Relaxed structures: In2Ga4Te5Se

One point defect at a time was put into a sheet of In2Ga4Te5Se: Ga-on-In antisite (next to 1 Ga, 2 Se and 1 Te); Te vacancy (site 5 of 5); Se-on-Te antisite (site 5 of 5). The perfect cell has 36 atoms. Its lattice was held, and the atoms relaxed.

A sheet of In2Ga4Te5Se, relaxed in HSE06:
36
Lattice="12.3648 0 0 -6.1824 12.1382 0 0 0 18.4654" pbc="T T F"
Se 0 6.357 6.547
Se 4.122 6.357 6.547
Se 8.243 6.357 6.547
Te -2.061 10.238 7.005
Te 2.061 10.238 7.005
Te 6.182 10.238 7.005
Te 2.061 2.935 7.375
Te 6.182 2.935 7.375
Te 10.304 2.935 7.375
In -2.061 7.515 7.784
In 2.061 7.515 7.784
In 6.182 7.515 7.784
Ga 0 4.48 8.121
Ga 4.122 4.48 8.121
Ga 8.243 4.48 8.121
In -4.122 10.956 8.815
In 0 10.956 8.815
In 4.122 10.956 8.815
Ga 2.061 1.344 9.54
Ga 6.182 1.344 9.54
Ga 10.304 1.344 9.54
Ga -2.061 7.71 10.384
Ga 2.061 7.71 10.384
Ga 6.182 7.71 10.384
Ga 0 4.544 10.572
Ga 4.122 4.544 10.572
Ga 8.243 4.544 10.572
Te -4.122 9.242 11.145
Te 0 9.242 11.145
Te 4.122 9.242 11.145
Te 0 1.944 11.157
Te 4.122 1.944 11.157
Te 8.243 1.944 11.157
Te -2.061 5.565 11.947
Te 2.061 5.565 11.947
Te 6.182 5.565 11.947

A neutral Ga-on-In antisite (next to 1 Ga, 2 Se and 1 Te) in a sheet of In2Ga4Te5Se, 36-atom cell, relaxed in HSE06:
36
Lattice="12.3648 0 0 -6.1824 12.1382 0 0 0 18.4654" pbc="T T F"
Se 4.122 6.377 6.54
Se -0.132 6.445 6.666
Se 8.375 6.445 6.666
Te -2.061 10.055 7.034
Te 2.066 10.244 6.992
Te 6.177 10.244 6.992
Te 10.304 2.932 7.38
Te 2.046 2.977 7.355
Te 6.197 2.977 7.355
Ga -2.061 7.517 7.85
In 2.052 7.532 7.792
In 6.191 7.532 7.792
Ga -0.027 4.496 8.148
Ga 4.122 4.5 8.112
Ga 8.271 4.496 8.148
In -4.11 10.938 8.79
In -0.012 10.938 8.79
In 4.122 10.953 8.813
Ga 2.066 1.344 9.494
Ga 6.177 1.344 9.494
Ga 10.304 1.338 9.539
Ga -2.061 7.687 10.298
Ga 2.069 7.707 10.39
Ga 6.174 7.707 10.39
Ga 0.002 4.525 10.591
Ga 4.122 4.546 10.564
Ga 8.242 4.525 10.591
Te 0.015 1.918 11.143
Te 4.122 1.94 11.119
Te 8.229 1.918 11.143
Te -4.106 9.222 11.113
Te -0.016 9.222 11.113
Te 4.122 9.248 11.153
Te -2.061 5.581 11.931
Te 2.065 5.559 11.95
Te 6.178 5.559 11.95

A neutral Ga-on-In antisite (next to 1 Ga, 2 Se and 1 Te) in a sheet of In2Ga4Te5Se, 36-atom cell, relaxed in PBEsol:
36
Lattice="12.2648 0 0 -6.1324 11.9957 0 0 0 18.4654" pbc="T T F"
Se 4.088 6.3 6.513
Se -0.133 6.372 6.643
Se 8.31 6.372 6.643
Te -2.044 9.944 7.024
Te 2.051 10.134 6.984
Te 6.126 10.134 6.984
Te 2.029 2.942 7.361
Te 6.148 2.942 7.361
Te 10.221 2.895 7.389
Ga -2.044 7.425 7.85
In 2.037 7.435 7.799
In 6.139 7.435 7.799
Ga 4.088 4.465 8.123
Ga -0.026 4.46 8.16
Ga 8.203 4.46 8.16
In -4.076 10.809 8.792
In -0.012 10.809 8.792
In 4.088 10.823 8.818
Ga 2.05 1.329 9.497
Ga 6.127 1.329 9.497
Ga 10.221 1.323 9.546
Ga -2.044 7.579 10.28
Ga 2.054 7.602 10.381
Ga 6.123 7.602 10.381
Ga 0.002 4.479 10.584
Ga 4.088 4.502 10.556
Ga 8.175 4.479 10.584
Te 4.088 1.912 11.128
Te -4.07 9.112 11.109
Te -0.019 9.112 11.109
Te 0.016 1.888 11.153
Te 8.16 1.888 11.153
Te 4.088 9.142 11.154
Te -2.044 5.512 11.943
Te 2.049 5.488 11.964
Te 6.128 5.488 11.964

A neutral Ga-on-In antisite (next to 1 Ga, 2 Se and 1 Te) in a sheet of In2Ga4Te5Se, 36-atom cell, relaxed in r2SCAN:
36
Lattice="12.3705 0 0 -6.1853 12.1079 0 0 0 18.4654" pbc="T T F"
Se 4.124 6.36 6.543
Se -0.135 6.431 6.677
Se 8.382 6.431 6.677
Te -2.062 10.033 7.02
Te 2.067 10.231 6.975
Te 6.18 10.231 6.975
Te 10.309 2.92 7.38
Te 2.047 2.966 7.353
Te 6.2 2.966 7.353
In 2.054 7.518 7.804
In 6.193 7.518 7.804
Ga -2.062 7.503 7.859
Ga 4.124 4.487 8.116
Ga -0.027 4.481 8.153
Ga 8.275 4.481 8.153
In -4.111 10.919 8.783
In -0.012 10.919 8.783
In 4.124 10.934 8.806
Ga 2.068 1.337 9.496
Ga 6.179 1.337 9.496
Ga 10.309 1.331 9.542
Ga -2.062 7.672 10.294
Ga 2.071 7.695 10.395
Ga 6.176 7.695 10.395
Ga 0.002 4.506 10.582
Ga 4.124 4.529 10.555
Ga 8.245 4.506 10.582
Te 0.015 1.901 11.148
Te 4.124 1.925 11.123
Te 8.232 1.901 11.148
Te -4.106 9.204 11.119
Te -0.017 9.204 11.119
Te 4.124 9.232 11.163
Te 2.066 5.539 11.943
Te 6.181 5.539 11.943
Te -2.062 5.561 11.921

A neutral Te vacancy (site 5 of 5) in a sheet of In2Ga4Te5Se, 36-atom cell, relaxed in HSE06:
35
Lattice="12.3648 0 0 -6.1824 12.1382 0 0 0 18.4654" pbc="T T F"
Se 4.008 6.321 6.55
Se 8.188 6.378 6.525
Se -0.148 6.039 6.721
Te 6.241 10.236 6.922
Te -2.037 10.165 7.012
Te 2.053 10.172 6.988
Te 6.151 3.006 7.378
Te 1.984 2.828 7.456
In 6.043 7.568 7.749
In -2.082 7.449 7.831
In 1.914 7.417 7.812
Ga 3.985 4.472 8.152
Ga 7.849 4.804 8.286
Ga -0.252 4.076 8.354
In 4.17 11.239 8.645
In -4.098 10.917 8.813
In 0.023 10.96 8.787
Ga 10.68 1.82 9.115
Ga 6.252 1.36 9.505
Ga 2.11 1.276 9.643
Ga -2.075 7.702 10.423
Ga 2.053 7.766 10.395
Ga 6.125 7.751 10.364
Ga 4.099 4.529 10.605
Ga 8.303 4.55 10.692
Ga 0.071 4.458 10.76
Te 8.464 1.955 10.894
Te 4.103 9.384 11.013
Te 4.221 1.932 11.181
Te -4.157 9.215 11.151
Te -0.03 9.274 11.151
Te 0.057 1.818 11.266
Te 6.161 5.596 11.933
Te -2.043 5.584 12.039
Te 2.123 5.646 12.025

A neutral Te vacancy (site 5 of 5) in a sheet of In2Ga4Te5Se, 36-atom cell, relaxed in PBEsol:
35
Lattice="12.2648 0 0 -6.1324 11.9957 0 0 0 18.4654" pbc="T T F"
Se 3.974 6.245 6.526
Se 8.139 6.297 6.5
Se -0.144 5.957 6.696
Te 6.195 10.107 6.921
Te -2.016 10.057 7.001
Te 2.039 10.058 6.984
Te 6.097 2.984 7.397
Te 1.958 2.795 7.463
In 1.896 7.322 7.82
In -2.061 7.359 7.836
In 6.003 7.45 7.756
Ga 3.943 4.439 8.168
Ga 7.785 4.785 8.314
Ga -0.268 4.045 8.356
In 4.141 11.114 8.649
In -4.063 10.783 8.815
In 0.024 10.833 8.792
Ga 10.59 1.818 9.097
Ga 6.198 1.349 9.507
Ga 2.089 1.26 9.642
Ga -2.052 7.595 10.413
Ga 6.08 7.637 10.356
Ga 2.037 7.665 10.387
Ga 4.058 4.484 10.601
Ga 0.068 4.414 10.747
Ga 8.237 4.506 10.698
Te 8.413 1.916 10.885
Te 4.076 9.28 11.004
Te 4.182 1.9 11.19
Te -4.121 9.103 11.152
Te -0.028 9.173 11.153
Te 0.035 1.782 11.252
Te 6.104 5.521 11.955
Te 2.104 5.581 12.041
Te -2.019 5.516 12.059

A neutral Te vacancy (site 5 of 5) in a sheet of In2Ga4Te5Se, 36-atom cell, relaxed in r2SCAN:
35
Lattice="12.3705 0 0 -6.1853 12.1079 0 0 0 18.4654" pbc="T T F"
Se 8.193 6.361 6.534
Se 4.01 6.305 6.557
Se -0.149 6.021 6.726
Te 6.245 10.22 6.906
Te -2.035 10.147 6.995
Te 2.056 10.156 6.973
Te 6.156 2.992 7.379
Te 1.982 2.816 7.455
In -2.081 7.433 7.847
In 1.914 7.402 7.824
In 6.045 7.554 7.765
Ga 3.985 4.457 8.156
Ga 7.86 4.782 8.284
Ga -0.257 4.062 8.357
In 4.173 11.224 8.635
In -4.098 10.896 8.804
In 0.023 10.938 8.781
Ga 10.68 1.818 9.116
Ga 6.254 1.351 9.507
Ga 2.114 1.269 9.642
Ga -2.076 7.688 10.431
Ga 6.126 7.746 10.37
Ga 2.053 7.754 10.401
Ga 4.101 4.511 10.597
Ga 0.069 4.443 10.749
Ga 8.308 4.532 10.675
Te 8.466 1.937 10.9
Te 4.101 9.374 11.025
Te 4.223 1.916 11.186
Te -4.158 9.201 11.162
Te -0.031 9.258 11.163
Te 0.056 1.801 11.261
Te 6.166 5.576 11.921
Te -2.046 5.559 12.034
Te 2.124 5.624 12.019

A neutral Se-on-Te antisite (site 5 of 5) in a sheet of In2Ga4Te5Se, 36-atom cell, relaxed in HSE06:
36
Lattice="12.3648 0 0 -6.1824 12.1382 0 0 0 18.4654" pbc="T T F"
Se 4.122 6.338 6.534
Se -0.027 6.311 6.561
Se 8.27 6.311 6.561
Te -2.061 10.228 7.007
Te 2.043 10.216 6.972
Te 6.201 10.216 6.972
Te 2.021 2.927 7.381
Te 6.223 2.927 7.381
Se 10.304 3.048 7.579
In -2.061 7.51 7.795
In 2.052 7.492 7.769
In 6.191 7.492 7.769
Ga 4.122 4.459 8.105
Ga -0.061 4.455 8.161
Ga 8.304 4.455 8.161
In 4.122 11.011 8.73
In -4.128 10.95 8.809
In 0.006 10.95 8.809
Ga 2.051 1.338 9.54
Ga 6.192 1.338 9.54
Ga 10.304 1.42 9.474
Ga -2.061 7.706 10.396
Ga 2.067 7.725 10.366
Ga 6.176 7.725 10.366
Ga -0.004 4.547 10.605
Ga 4.122 4.532 10.557
Ga 8.248 4.547 10.605
Te 4.122 1.934 11.149
Te -4.125 9.241 11.143
Te 0.004 9.241 11.143
Te 4.122 9.293 11.083
Te -0.013 1.936 11.152
Te 8.256 1.936 11.152
Te 2.076 5.578 11.936
Te 6.168 5.578 11.936
Te -2.061 5.573 11.982

A neutral Se-on-Te antisite (site 5 of 5) in a sheet of In2Ga4Te5Se, 36-atom cell, relaxed in PBEsol:
36
Lattice="12.2648 0 0 -6.1324 11.9957 0 0 0 18.4654" pbc="T T F"
Se -0.027 6.237 6.536
Se 8.203 6.237 6.536
Se 4.088 6.263 6.509
Te -2.044 10.12 7
Te 2.024 10.103 6.963
Te 6.152 10.103 6.963
Te 2.004 2.891 7.389
Te 6.173 2.891 7.389
Se 10.221 3.013 7.577
In -2.044 7.417 7.803
In 2.035 7.395 7.776
In 6.142 7.395 7.776
Ga 4.088 4.424 8.114
Ga -0.061 4.421 8.171
Ga 8.237 4.421 8.171
In 4.088 10.88 8.731
In -4.096 10.82 8.813
In 0.007 10.82 8.813
Ga 2.034 1.323 9.545
Ga 6.143 1.323 9.545
Ga 10.221 1.405 9.474
Ga -2.044 7.6 10.387
Ga 2.051 7.62 10.357
Ga 6.125 7.62 10.357
Ga 4.088 4.486 10.547
Ga -0.005 4.503 10.597
Ga 8.182 4.503 10.597
Te -4.092 9.134 11.144
Te 0.004 9.134 11.144
Te 4.088 9.19 11.082
Te -0.016 1.906 11.159
Te 4.088 1.904 11.159
Te 8.192 1.906 11.159
Te 2.06 5.505 11.948
Te 6.117 5.505 11.948
Te -2.044 5.501 11.996

A neutral Se-on-Te antisite (site 5 of 5) in a sheet of In2Ga4Te5Se, 36-atom cell, relaxed in r2SCAN:
36
Lattice="12.3705 0 0 -6.1853 12.1079 0 0 0 18.4654" pbc="T T F"
Se 4.124 6.32 6.539
Se -0.027 6.295 6.566
Se 8.274 6.295 6.566
Te -2.062 10.214 6.991
Te 2.044 10.201 6.954
Te 6.203 10.201 6.954
Te 2.02 2.914 7.38
Te 6.227 2.914 7.38
Se 10.309 3.042 7.583
In -2.062 7.495 7.807
In 2.053 7.477 7.779
In 6.194 7.477 7.779
Ga 4.124 4.444 8.108
Ga -0.059 4.444 8.167
Ga 8.306 4.444 8.167
In 4.124 10.993 8.72
In -4.13 10.93 8.801
In 0.007 10.93 8.801
Ga 2.051 1.33 9.542
Ga 6.196 1.33 9.542
Ga 10.309 1.415 9.475
Ga -2.062 7.692 10.401
Ga 2.068 7.712 10.37
Ga 6.179 7.712 10.37
Ga 4.124 4.513 10.547
Ga -0.004 4.529 10.598
Ga 8.251 4.529 10.598
Te 4.124 9.279 11.09
Te -0.013 1.92 11.156
Te 4.124 1.917 11.153
Te 8.26 1.92 11.156
Te -4.127 9.225 11.151
Te 0.004 9.225 11.151
Te 2.077 5.557 11.929
Te 6.17 5.557 11.929
Te -2.062 5.552 11.976
